Relaxed structures: Al2B2N3P

In Al2B2N3P, every Al atom was replaced by Ga or In. Each began in the structure of Al2B2N3P, and the atoms and the lattice relaxed within its symmetry.

Al2B2N3P (P-6m2), unstable to distortion according to a learned potential, relaxed in rev-vdW-DF2 (VASP):
{"group": "P-6m2", "cell": {"a": 3.289, "c": 10.879}, "sites": [["Al", "1c", "1/3", "2/3", 0], ["Al", "1d", "1/3", "2/3", 0.5], ["B", "2g", 0, 0, 0.2831], ["N", "1f", "2/3", "1/3", 0.5], ["N", "2h", "1/3", "2/3", 0.2897], ["P", "1e", "2/3", "1/3", 0]]}

Ga2B2N3P (P-6m2), held on the lattice of Al2B2N3P, relaxed in rev-vdW-DF2 (VASP):
{"group": "P-6m2", "cell": {"a": 3.289, "c": 10.882}, "sites": [["B", "2g", 0, 0, 0.2697], ["Ga", "1c", "1/3", "2/3", 0], ["Ga", "1d", "1/3", "2/3", 0.5], ["N", "1f", "2/3", "1/3", 0.5], ["N", "2h", "1/3", "2/3", 0.2735], ["P", "1e", "2/3", "1/3", 0]]}
